Relaxed structures: Rb2HgO2

In Rb2HgO2, one O atom in 18 was replaced by N, F or Se. All runs used one cell of 45 atoms, in which the atoms and the lattice relaxed.

Rb2HgO2 (I4/mmm), relaxed in vdW-DF3-opt2 (Quantum ESPRESSO):
{"group": "I4/mmm", "cell": {"a": 4.113, "c": 14.25}, "sites": [["Hg", "2a", 0, 0, 0], ["O", "4e", 0, 0, 0.1391], ["Rb", "4e", 0, 0, 0.333]]}

Rb2HgO2 (I4/mmm), relaxed in HISS (our DFT code):
{"group": "I4/mmm", "cell": {"a": 4.123, "c": 14.267}, "sites": [["Hg", "2a", 0, 0, 0], ["O", "4e", 0, 0, 0.1361], ["Rb", "4e", 0, 0, 0.3309]]}

N substituting for O in Rb2HgO2 (I4/mmm), 1 in 18, spin-polarized, relaxed in r2SCAN (our DFT code):
{"group": "I4mm", "cell": {"a": 12.427, "c": 14.276}, "sites": [["Hg", "2a", 0, 0, 0.6724], ["Hg", "8c", 0.1671, 0.1671, 0.1668], ["Hg", "8d", 0, 0.3333, 0.6658], ["N", "2a", 0, 0, 0.5346], ["O", "2a", 0, 0, 0.8108], ["O", "8c", 0.1668, 0.1668, 0.029], ["O", "8c", 0.1669, 0.1669, 0.3045], ["O", "8d", 0, 0.3329, 0.8037], ["O", "8d", 0, 0.3341, 0.5279], ["Rb", "2a", 0, 0, 0.0031], ["Rb", "2a", 0, 0, 0.3296], ["Rb", "8c", 0.1663, 0.1663, 0.8338], ["Rb", "8c", 0.1694, 0.1694, 0.4989], ["Rb", "8d", 0, 0.3333, 0.9988], ["Rb", "8d", 0, 0.3337, 0.3332]]}

N substituting for O in Rb2HgO2 (I4/mmm), 1 in 18, spin-polarized, relaxed in PBEsol (our DFT code):
{"group": "I4mm", "cell": {"a": 12.369, "c": 14.148}, "sites": [["Hg", "2a", 0, 0, 0.6717], ["Hg", "8c", 0.1671, 0.1671, 0.1667], ["Hg", "8d", 0, 0.3333, 0.6659], ["N", "2a", 0, 0, 0.5337], ["O", "2a", 0, 0, 0.811], ["O", "8c", 0.1669, 0.1669, 0.3052], ["O", "8c", 0.167, 0.167, 0.0281], ["O", "8d", 0, 0.3328, 0.8045], ["O", "8d", 0, 0.3343, 0.5272], ["Rb", "2a", 0, 0, 0.0032], ["Rb", "2a", 0, 0, 0.33], ["Rb", "8c", 0.1664, 0.1664, 0.8335], ["Rb", "8c", 0.1689, 0.1689, 0.4993], ["Rb", "8d", 0, 0.3334, 0.9991], ["Rb", "8d", 0, 0.3336, 0.3331]]}

N substituting for O in Rb2HgO2 (I4/mmm), 1 in 18, spin-polarized, relaxed in r2SCAN+rVV10 (our DFT code):
{"group": "I4mm", "cell": {"a": 12.256, "c": 14.231}, "sites": [["Hg", "2a", 0, 0, 0.6727], ["Hg", "8c", 0.1671, 0.1671, 0.1668], ["Hg", "8d", 0, 0.3331, 0.6657], ["N", "2a", 0, 0, 0.5347], ["O", "2a", 0, 0, 0.8113], ["O", "8c", 0.1668, 0.1668, 0.0288], ["O", "8c", 0.1669, 0.1669, 0.3048], ["O", "8d", 0, 0.3329, 0.8038], ["O", "8d", 0, 0.3338, 0.5276], ["Rb", "2a", 0, 0, 0.003], ["Rb", "2a", 0, 0, 0.3301], ["Rb", "8c", 0.1664, 0.1664, 0.8342], ["Rb", "8c", 0.1693, 0.1693, 0.4986], ["Rb", "8d", 0, 0.3332, 0.9984], ["Rb", "8d", 0, 0.3338, 0.3334]]}

N substituting for O in Rb2HgO2 (I4/mmm), 1 in 18, spin-polarized, relaxed in HSE06 (VASP):
{"group": "I4mm", "cell": {"a": 12.542, "c": 14.396}, "sites": [["Hg", "2a", 0, 0, 0.6726], ["Hg", "8c", 0.1672, 0.1672, 0.1667], ["Hg", "8d", 0, 0.3331, 0.666], ["N", "2a", 0, 0, 0.5336], ["O", "2a", 0, 0, 0.8106], ["O", "8c", 0.1669, 0.1669, 0.304], ["O", "8c", 0.1671, 0.1671, 0.0294], ["O", "8d", 0, 0.3331, 0.8034], ["O", "8d", 0, 0.3336, 0.5285], ["Rb", "2a", 0, 0, 0.0015], ["Rb", "2a", 0, 0, 0.3294], ["Rb", "8c", 0.166, 0.166, 0.8348], ["Rb", "8c", 0.1695, 0.1695, 0.4978], ["Rb", "8d", 0, 0.3334, 0.9981], ["Rb", "8d", 0, 0.3336, 0.3342]]}

F substituting for O in Rb2HgO2 (I4/mmm), 1 in 18, spin-polarized, relaxed in r2SCAN (our DFT code):
{"group": "I4mm", "cell": {"a": 12.362, "c": 14.411}, "sites": [["F", "2a", 0, 0, 0.4902], ["Hg", "2a", 0, 0, 0.68], ["Hg", "8c", 0.1711, 0.1711, 0.1664], ["Hg", "8d", 0, 0.332, 0.6674], ["O", "2a", 0, 0, 0.8275], ["O", "8c", 0.1688, 0.1688, 0.3029], ["O", "8c", 0.1702, 0.1702, 0.03], ["O", "8d", 0, 0.3312, 0.5305], ["O", "8d", 0, 0.3336, 0.804], ["Rb", "2a", 0, 0, 0.0117], ["Rb", "2a", 0, 0, 0.3094], ["Rb", "8c", 0.1627, 0.1627, 0.4974], ["Rb", "8c", 0.1675, 0.1675, 0.8377], ["Rb", "8d", 0, 0.3334, 0.3346], ["Rb", "8d", 0, 0.3341, 0.9994]]}

F substituting for O in Rb2HgO2 (I4/mmm), 1 in 18, spin-polarized, relaxed in PBEsol (our DFT code):
{"group": "I4mm", "cell": {"a": 12.316, "c": 14.259}, "sites": [["F", "2a", 0, 0, 0.4952], ["Hg", "2a", 0, 0, 0.6776], ["Hg", "8c", 0.1704, 0.1704, 0.1666], ["Hg", "8d", 0, 0.3317, 0.6672], ["O", "2a", 0, 0, 0.8244], ["O", "8c", 0.1684, 0.1684, 0.3041], ["O", "8c", 0.1698, 0.1698, 0.0292], ["O", "8d", 0, 0.331, 0.5295], ["O", "8d", 0, 0.3337, 0.8049], ["Rb", "2a", 0, 0, 0.0097], ["Rb", "2a", 0, 0, 0.3125], ["Rb", "8c", 0.1641, 0.1641, 0.498], ["Rb", "8c", 0.1669, 0.1669, 0.8368], ["Rb", "8d", 0, 0.3335, 0.3341], ["Rb", "8d", 0, 0.334, 0.9998]]}

F substituting for O in Rb2HgO2 (I4/mmm), 1 in 18, spin-polarized, relaxed in r2SCAN+rVV10 (our DFT code):
{"group": "I4mm", "cell": {"a": 12.2, "c": 14.35}, "sites": [["F", "2a", 0, 0, 0.4906], ["Hg", "2a", 0, 0, 0.6787], ["Hg", "8c", 0.1713, 0.1713, 0.1665], ["Hg", "8d", 0, 0.3321, 0.6674], ["O", "2a", 0, 0, 0.8266], ["O", "8c", 0.1687, 0.1687, 0.3034], ["O", "8c", 0.1703, 0.1703, 0.0297], ["O", "8d", 0, 0.3315, 0.5302], ["O", "8d", 0, 0.3335, 0.8044], ["Rb", "2a", 0, 0, 0.0113], ["Rb", "2a", 0, 0, 0.3094], ["Rb", "8c", 0.163, 0.163, 0.4972], ["Rb", "8c", 0.1673, 0.1673, 0.8379], ["Rb", "8d", 0, 0.3332, 0.3351], ["Rb", "8d", 0, 0.3342, 0.9991]]}

F substituting for O in Rb2HgO2 (I4/mmm), 1 in 18, spin-polarized, relaxed in HSE06 (our DFT code):
{"group": "I4mm", "cell": {"a": 12.494, "c": 14.475}, "sites": [["F", "2a", 0, 0, 0.4893], ["Hg", "2a", 0, 0, 0.682], ["Hg", "8c", 0.171, 0.171, 0.1662], ["Hg", "8d", 0, 0.3318, 0.6673], ["O", "2a", 0, 0, 0.8294], ["O", "8c", 0.169, 0.169, 0.3015], ["O", "8c", 0.17, 0.17, 0.031], ["O", "8d", 0, 0.3308, 0.5317], ["O", "8d", 0, 0.3338, 0.8028], ["Rb", "2a", 0, 0, 0.0118], ["Rb", "2a", 0, 0, 0.3103], ["Rb", "8c", 0.163, 0.163, 0.4965], ["Rb", "8c", 0.1678, 0.1678, 0.8386], ["Rb", "8d", 0, 0.3335, 0.3347], ["Rb", "8d", 0, 0.3341, 0.999]]}

F substituting for O in Rb2HgO2 (I4/mmm), 1 in 18, spin-polarized, relaxed in HISS (our DFT code):
{"group": "I4mm", "cell": {"a": 12.326, "c": 14.46}, "sites": [["F", "2a", 0, 0, 0.4888], ["Hg", "2a", 0, 0, 0.6821], ["Hg", "8c", 0.1712, 0.1712, 0.1662], ["Hg", "8d", 0, 0.3316, 0.6673], ["O", "2a", 0, 0, 0.83], ["O", "8c", 0.1692, 0.1692, 0.3006], ["O", "8c", 0.1701, 0.1701, 0.0319], ["O", "8d", 0, 0.3309, 0.5326], ["O", "8d", 0, 0.3335, 0.8019], ["Rb", "2a", 0, 0, 0.0116], ["Rb", "2a", 0, 0, 0.3104], ["Rb", "8c", 0.1631, 0.1631, 0.4952], ["Rb", "8c", 0.1679, 0.1679, 0.8399], ["Rb", "8d", 0, 0.3335, 0.336], ["Rb", "8d", 0, 0.3342, 0.9977]]}

Se substituting for O in Rb2HgO2 (I4/mmm), 1 in 18, relaxed in r2SCAN (our DFT code):
{"group": "I4mm", "cell": {"a": 12.579, "c": 14.392}, "sites": [["Hg", "2a", 0, 0, 0.697], ["Hg", "8c", 0.1679, 0.1679, 0.1669], ["Hg", "8d", 0, 0.3343, 0.6638], ["O", "2a", 0, 0, 0.8333], ["O", "8c", 0.1648, 0.1648, 0.0303], ["O", "8c", 0.1685, 0.1685, 0.3035], ["O", "8d", 0, 0.3307, 0.801], ["O", "8d", 0, 0.339, 0.5269], ["Rb", "2a", 0, 0, 0.015], ["Rb", "2a", 0, 0, 0.3109], ["Rb", "8c", 0.1658, 0.1658, 0.8355], ["Rb", "8c", 0.1805, 0.1805, 0.4947], ["Rb", "8d", 0, 0.3328, 0.9975], ["Rb", "8d", 0, 0.3341, 0.3327], ["Se", "2a", 0, 0, 0.5324]]}

Se substituting for O in Rb2HgO2 (I4/mmm), 1 in 18, relaxed in PBEsol (our DFT code):
{"group": "I4mm", "cell": {"a": 12.527, "c": 14.264}, "sites": [["Hg", "2a", 0, 0, 0.696], ["Hg", "8c", 0.168, 0.168, 0.1668], ["Hg", "8d", 0, 0.3339, 0.6641], ["O", "2a", 0, 0, 0.8331], ["O", "8c", 0.1651, 0.1651, 0.0294], ["O", "8c", 0.1685, 0.1685, 0.3041], ["O", "8d", 0, 0.3308, 0.8021], ["O", "8d", 0, 0.3384, 0.5264], ["Rb", "2a", 0, 0, 0.0144], ["Rb", "2a", 0, 0, 0.3106], ["Rb", "8c", 0.1657, 0.1657, 0.8352], ["Rb", "8c", 0.18, 0.18, 0.4951], ["Rb", "8d", 0, 0.3332, 0.9979], ["Rb", "8d", 0, 0.3339, 0.3327], ["Se", "2a", 0, 0, 0.5305]]}

Se substituting for O in Rb2HgO2 (I4/mmm), 1 in 18, relaxed in vdW-DF3-opt2 (Quantum ESPRESSO):
{"group": "I4mm", "cell": {"a": 12.509, "c": 14.39}, "sites": [["Hg", "2a", 0, 0, 0.6957], ["Hg", "8c", 0.1679, 0.1679, 0.1669], ["Hg", "8d", 0, 0.3338, 0.6641], ["O", "2a", 0, 0, 0.8332], ["O", "8c", 0.1645, 0.1645, 0.0293], ["O", "8c", 0.1684, 0.1684, 0.3046], ["O", "8d", 0, 0.331, 0.8024], ["O", "8d", 0, 0.338, 0.5261], ["Rb", "2a", 0, 0, 0.0145], ["Rb", "2a", 0, 0, 0.3107], ["Rb", "8c", 0.1657, 0.1657, 0.8352], ["Rb", "8c", 0.1803, 0.1803, 0.4949], ["Rb", "8d", 0, 0.3327, 0.9978], ["Rb", "8d", 0, 0.334, 0.3326], ["Se", "2a", 0, 0, 0.5301]]}

Se substituting for O in Rb2HgO2 (I4/mmm), 1 in 18, relaxed in r2SCAN+rVV10 (our DFT code):
{"group": "I4mm", "cell": {"a": 12.41, "c": 14.345}, "sites": [["Hg", "2a", 0, 0, 0.6979], ["Hg", "8c", 0.1679, 0.1679, 0.1671], ["Hg", "8d", 0, 0.3338, 0.6635], ["O", "2a", 0, 0, 0.8345], ["O", "8c", 0.1644, 0.1644, 0.0303], ["O", "8c", 0.1684, 0.1684, 0.304], ["O", "8d", 0, 0.3306, 0.801], ["O", "8d", 0, 0.3383, 0.5262], ["Rb", "2a", 0, 0, 0.0158], ["Rb", "2a", 0, 0, 0.3117], ["Rb", "8c", 0.1659, 0.1659, 0.8358], ["Rb", "8c", 0.1807, 0.1807, 0.4942], ["Rb", "8d", 0, 0.3326, 0.997], ["Rb", "8d", 0, 0.3343, 0.3325], ["Se", "2a", 0, 0, 0.5332]]}

Se substituting for O in Rb2HgO2 (I4/mmm), 1 in 18, relaxed in HSE06 (our DFT code):
{"group": "I4mm", "cell": {"a": 12.72, "c": 14.437}, "sites": [["Hg", "2a", 0, 0, 0.6969], ["Hg", "8c", 0.1682, 0.1682, 0.1667], ["Hg", "8d", 0, 0.3343, 0.6639], ["O", "2a", 0, 0, 0.8322], ["O", "8c", 0.1658, 0.1658, 0.0312], ["O", "8c", 0.1684, 0.1684, 0.3023], ["O", "8d", 0, 0.3305, 0.7999], ["O", "8d", 0, 0.3396, 0.528], ["Rb", "2a", 0, 0, 0.0134], ["Rb", "2a", 0, 0, 0.3123], ["Rb", "8c", 0.1657, 0.1657, 0.8362], ["Rb", "8c", 0.1798, 0.1798, 0.4942], ["Rb", "8d", 0, 0.3336, 0.9971], ["Rb", "8d", 0, 0.3339, 0.3335], ["Se", "2a", 0, 0, 0.5331]]}

Se substituting for O in Rb2HgO2 (I4/mmm), 1 in 18, relaxed in HISS (our DFT code):
{"group": "I4mm", "cell": {"a": 12.55, "c": 14.418}, "sites": [["Hg", "2a", 0, 0, 0.6982], ["Hg", "8c", 0.1681, 0.1681, 0.167], ["Hg", "8d", 0, 0.3341, 0.6633], ["O", "2a", 0, 0, 0.8327], ["O", "8c", 0.1658, 0.1658, 0.0323], ["O", "8c", 0.1682, 0.1682, 0.3017], ["O", "8d", 0, 0.3301, 0.7986], ["O", "8d", 0, 0.3396, 0.5283], ["Rb", "2a", 0, 0, 0.0133], ["Rb", "2a", 0, 0, 0.3145], ["Rb", "8c", 0.1657, 0.1657, 0.8376], ["Rb", "8c", 0.1802, 0.1802, 0.4926], ["Rb", "8d", 0, 0.3333, 0.9956], ["Rb", "8d", 0, 0.3342, 0.3344], ["Se", "2a", 0, 0, 0.5353]]}
